Relaxed structures: CuTi2Te4

In CuTi2Te4, every Cu atom was replaced by Fe, Co, Ni or Zn. Each began in the structure of CuTi2Te4, and the atoms and the lattice relaxed within its symmetry.

CuTi2Te4 (C2/m), relaxed in PBEsol (our DFT code):
{"group": "C2/m", "cell": {"a": 14.302, "b": 3.8, "c": 6.603, "beta": 117.44}, "sites": [["Cu", "2a", 0, 0, 0], ["Te", "4i", 0.114, 0, 0.46], ["Te", "4i", 0.1228, 0.5, 0.9481], ["Ti", "4i", 0.2461, 0, 0.268]]}

CuTi2Te4 (C2/m), relaxed in N12 (VASP):
{"group": "C2/m", "cell": {"a": 14.312, "b": 3.719, "c": 6.596, "beta": 117.33}, "sites": [["Cu", "2a", 0, 0, 0], ["Te", "4i", 0.1118, 0, 0.7653], ["Te", "4i", 0.1266, 0.5, 0.303], ["Ti", "4i", 0.2453, 0, 0.2137]]}

CuTi2Te4 (C2/m), relaxed in r2SCAN+rVV10 (our DFT code):
{"group": "C2/m", "cell": {"a": 14.525, "b": 3.858, "c": 6.681, "beta": 117.33}, "sites": [["Cu", "2a", 0, 0, 0], ["Te", "4i", 0.1177, 0, 0.4599], ["Te", "4i", 0.1237, 0.5, 0.9516], ["Ti", "4i", 0.247, 0, 0.2644]]}

CuTi2Te4 (C2/m), relaxed in HSE06 (our DFT code):
{"group": "C2/m", "cell": {"a": 14.724, "b": 3.851, "c": 6.662, "beta": 116.9}, "sites": [["Cu", "2a", 0, 0, 0], ["Te", "4i", 0.1204, 0, 0.7779], ["Te", "4i", 0.1265, 0.5, 0.299], ["Ti", "4i", 0.2465, 0, 0.2293]]}

CuTi2Te4 (C2/m), relaxed in HSEsol+SOC (our DFT code):
{"group": "C2/m", "cell": {"a": 14.494, "b": 3.802, "c": 6.578, "beta": 116.97}, "sites": [["Cu", "2a", 0, 0, 0], ["Te", "4i", 0.1185, 0, 0.4618], ["Te", "4i", 0.1248, 0.5, 0.9513], ["Ti", "4i", 0.2467, 0, 0.2633]]}

CuTi2Te4 (C2/m), relaxed in vdW-DF-C09 (SIESTA):
{"group": "C2/m", "cell": {"a": 14.484, "b": 3.837, "c": 6.698, "beta": 117.49}, "sites": [["Cu", "2a", 0, 0, 0], ["Te", "4i", 0.1148, 0, 0.4614], ["Te", "4i", 0.1244, 0.5, 0.9495], ["Ti", "4i", 0.2453, 0, 0.2693]]}

FeTi2Te4 (C2/m), relaxed in r2SCAN (our DFT code):
{"group": "C2/m", "cell": {"a": 13.893, "b": 3.846, "c": 6.573, "beta": 117.32}, "sites": [["Fe", "2a", 0, 0, 0], ["Te", "4i", 0.109, 0, 0.4463], ["Te", "4i", 0.1172, 0.5, 0.9564], ["Ti", "4i", 0.2476, 0.5, 0.7301]]}

FeTi2Te4 (C2/m), relaxed in N12 (VASP):
{"group": "C2/m", "cell": {"a": 13.697, "b": 3.71, "c": 6.285, "beta": 116.52}, "sites": [["Fe", "2a", 0, 0, 0], ["Te", "4i", 0.1066, 0, 0.4489], ["Te", "4i", 0.1134, 0.5, 0.9498], ["Ti", "4i", 0.2492, 0.5, 0.7347]]}

FeTi2Te4 (C2/m), relaxed in r2SCAN+rVV10 (our DFT code):
{"group": "C2/m", "cell": {"a": 13.824, "b": 3.825, "c": 6.523, "beta": 117.21}, "sites": [["Fe", "2a", 0, 0, 0], ["Te", "4i", 0.1082, 0, 0.447], ["Te", "4i", 0.1166, 0.5, 0.9552], ["Ti", "4i", 0.2477, 0.5, 0.7307]]}

FeTi2Te4 (C2/m), relaxed in HSEsol+SOC (our DFT code):
{"group": "C2/m", "cell": {"a": 13.772, "b": 3.743, "c": 6.449, "beta": 116.77}, "sites": [["Fe", "2a", 0, 0, 0], ["Te", "4i", 0.1066, 0, 0.4456], ["Te", "4i", 0.1179, 0.5, 0.9561], ["Ti", "4i", 0.2463, 0.5, 0.7228]]}

FeTi2Te4 (C2/m), relaxed in vdW-DF-C09 (SIESTA):
{"group": "C2/m", "cell": {"a": 13.846, "b": 3.817, "c": 6.488, "beta": 117.11}, "sites": [["Fe", "2a", 0, 0, 0], ["Te", "4i", 0.1078, 0, 0.4495], ["Te", "4i", 0.1158, 0.5, 0.9523], ["Ti", "4i", 0.249, 0.5, 0.7332]]}

CoTi2Te4 (C2/m), relaxed in N12 (VASP):
{"group": "C2/m", "cell": {"a": 13.737, "b": 3.697, "c": 6.359, "beta": 116.71}, "sites": [["Co", "2a", 0, 0, 0], ["Te", "4i", 0.1073, 0, 0.4477], ["Te", "4i", 0.1158, 0.5, 0.9505], ["Ti", "4i", 0.2496, 0.5, 0.734]]}

CoTi2Te4 (C2/m), relaxed in r2SCAN+rVV10 (our DFT code):
{"group": "C2/m", "cell": {"a": 13.885, "b": 3.805, "c": 6.566, "beta": 117.17}, "sites": [["Co", "2a", 0, 0, 0], ["Te", "4i", 0.1093, 0, 0.4456], ["Te", "4i", 0.1184, 0.5, 0.9568], ["Ti", "4i", 0.2474, 0.5, 0.732]]}

CoTi2Te4 (C2/m), relaxed in HSEsol+SOC (our DFT code):
{"group": "C2/m", "cell": {"a": 13.805, "b": 3.73, "c": 6.473, "beta": 116.84}, "sites": [["Co", "2a", 0, 0, 0], ["Te", "4i", 0.1087, 0, 0.4457], ["Te", "4i", 0.1186, 0.5, 0.9559], ["Ti", "4i", 0.2469, 0.5, 0.7286]]}

CoTi2Te4 (C2/m), relaxed in vdW-DF-C09 (SIESTA):
{"group": "C2/m", "cell": {"a": 13.921, "b": 3.804, "c": 6.527, "beta": 117.02}, "sites": [["Co", "2a", 0, 0, 0], ["Te", "4i", 0.1087, 0, 0.4489], ["Te", "4i", 0.118, 0.5, 0.9538], ["Ti", "4i", 0.2488, 0.5, 0.733]]}

NiTi2Te4 (C2/m), relaxed in PBEsol (our DFT code):
{"group": "C2/m", "cell": {"a": 13.902, "b": 3.784, "c": 6.514, "beta": 117.36}, "sites": [["Ni", "2a", 0, 0, 0], ["Te", "4i", 0.1103, 0, 0.4517], ["Te", "4i", 0.1183, 0.5, 0.95], ["Ti", "4i", 0.2488, 0, 0.2641]]}

NiTi2Te4 (C2/m), relaxed in N12 (VASP):
{"group": "C2/m", "cell": {"a": 13.907, "b": 3.718, "c": 6.438, "beta": 117.18}, "sites": [["Ni", "2a", 0, 0, 0], ["Te", "4i", 0.1102, 0, 0.452], ["Te", "4i", 0.118, 0.5, 0.9479], ["Ti", "4i", 0.2475, 0, 0.2645]]}

NiTi2Te4 (C2/m), relaxed in r2SCAN+rVV10 (our DFT code):
{"group": "C2/m", "cell": {"a": 14.056, "b": 3.836, "c": 6.618, "beta": 117.58}, "sites": [["Ni", "2a", 0, 0, 0], ["Te", "4i", 0.1126, 0, 0.4503], ["Te", "4i", 0.1198, 0.5, 0.9536], ["Ti", "4i", 0.2498, 0, 0.2638]]}

NiTi2Te4 (C2/m), relaxed in HSEsol+SOC (our DFT code):
{"group": "C2/m", "cell": {"a": 13.924, "b": 3.778, "c": 6.494, "beta": 117.45}, "sites": [["Ni", "2a", 0, 0, 0], ["Te", "4i", 0.1126, 0, 0.451], ["Te", "4i", 0.1186, 0.5, 0.951], ["Ti", "4i", 0.249, 0, 0.261]]}

NiTi2Te4 (C2/m), relaxed in vdW-DF-C09 (SIESTA):
{"group": "C2/m", "cell": {"a": 14.09, "b": 3.821, "c": 6.589, "beta": 117.36}, "sites": [["Ni", "2a", 0, 0, 0], ["Te", "4i", 0.1114, 0, 0.4531], ["Te", "4i", 0.1196, 0.5, 0.9509], ["Ti", "4i", 0.2486, 0, 0.2652]]}

ZnTi2Te4 (C2/m), relaxed in PBEsol (our DFT code):
{"group": "C2/m", "cell": {"a": 14.414, "b": 3.794, "c": 6.863, "beta": 118.21}, "sites": [["Te", "4i", 0.1097, 0, 0.7581], ["Te", "4i", 0.1352, 0.5, 0.3104], ["Ti", "4i", 0.2457, 0, 0.1989], ["Zn", "2a", 0, 0, 0]]}

ZnTi2Te4 (C2/m), relaxed in N12 (VASP):
{"group": "C2/m", "cell": {"a": 14.44, "b": 3.682, "c": 6.848, "beta": 117.68}, "sites": [["Te", "4i", 0.1069, 0, 0.7582], ["Te", "4i", 0.1394, 0.5, 0.3176], ["Ti", "4i", 0.2468, 0, 0.1915], ["Zn", "2a", 0, 0, 0]]}

ZnTi2Te4 (C2/m), relaxed in r2SCAN+rVV10 (our DFT code):
{"group": "C2/m", "cell": {"a": 14.61, "b": 3.855, "c": 6.919, "beta": 118.2}, "sites": [["Te", "4i", 0.113, 0, 0.7634], ["Te", "4i", 0.1337, 0.5, 0.305], ["Ti", "4i", 0.2461, 0, 0.2031], ["Zn", "2a", 0, 0, 0]]}

ZnTi2Te4 (C2/m), relaxed in HSE06 (our DFT code):
{"group": "C2/m", "cell": {"a": 14.706, "b": 3.824, "c": 6.932, "beta": 118.06}, "sites": [["Te", "4i", 0.1121, 0, 0.7632], ["Te", "4i", 0.1383, 0.5, 0.3081], ["Ti", "4i", 0.2469, 0, 0.1983], ["Zn", "2a", 0, 0, 0]]}

ZnTi2Te4 (C2/m), relaxed in HSEsol+SOC (our DFT code):
{"group": "C2/m", "cell": {"a": 14.499, "b": 3.778, "c": 6.851, "beta": 118.1}, "sites": [["Te", "4i", 0.1102, 0, 0.7614], ["Te", "4i", 0.1381, 0.5, 0.3098], ["Ti", "4i", 0.2473, 0, 0.1981], ["Zn", "2a", 0, 0, 0]]}

ZnTi2Te4 (C2/m), relaxed in vdW-DF-C09 (SIESTA):
{"group": "C2/m", "cell": {"a": 14.558, "b": 3.833, "c": 6.925, "beta": 118.0}, "sites": [["Te", "4i", 0.111, 0, 0.7584], ["Te", "4i", 0.1344, 0.5, 0.3094], ["Ti", "4i", 0.2446, 0, 0.1982], ["Zn", "2a", 0, 0, 0]]}
